Relaxed structures: CaMoO4

In CaMoO4, a fraction x of the Ca atoms was replaced by Sr. Every composition used one cell of 12 atoms with 2 of these sites, and the atoms and the lattice relaxed.

CaMoO4 (I41/a), relaxed in SG4 (VASP):
{"group": "I4_1/a", "origin": 2, "cell": {"a": 5.22, "c": 11.345}, "sites": [["Ca", "4a", 0, 0.25, 0.125], ["Mo", "4b", 0, 0.25, 0.625], ["O", "16f", 0.151, 0.4927, 0.7103]]}

SrCaMo2O8 (I-4), relaxed in SG4 (VASP):
{"group": "I-4", "cell": {"a": 5.315, "c": 11.648}, "sites": [["Ca", "2a", 0, 0, 0], ["Mo", "2b", 0, 0, 0.5], ["Mo", "2c", 0, 0.5, 0.25], ["O", "8g", 0.1375, 0.7413, 0.1649], ["O", "8g", 0.1514, 0.2377, 0.5819], ["Sr", "2d", 0, 0.5, 0.75]]}

SrCaMo2O8 (I-4), relaxed in LDA (Quantum ESPRESSO):
{"group": "I-4", "cell": {"a": 5.233, "c": 11.349}, "sites": [["Ca", "2a", 0, 0, 0], ["Mo", "2b", 0, 0, 0.5], ["Mo", "2c", 0, 0.5, 0.25], ["O", "8g", 0.1446, 0.7409, 0.1626], ["O", "8g", 0.1593, 0.2369, 0.5838], ["Sr", "2d", 0, 0.5, 0.75]]}

SrMoO4 (I41/a), relaxed in LDA (Quantum ESPRESSO):
{"group": "I4_1/a", "origin": 2, "cell": {"a": 5.319, "c": 11.637}, "sites": [["Mo", "4b", 0, 0.25, 0.625], ["O", "16f", 0.1461, 0.4858, 0.709], ["Sr", "4a", 0, 0.25, 0.125]]}
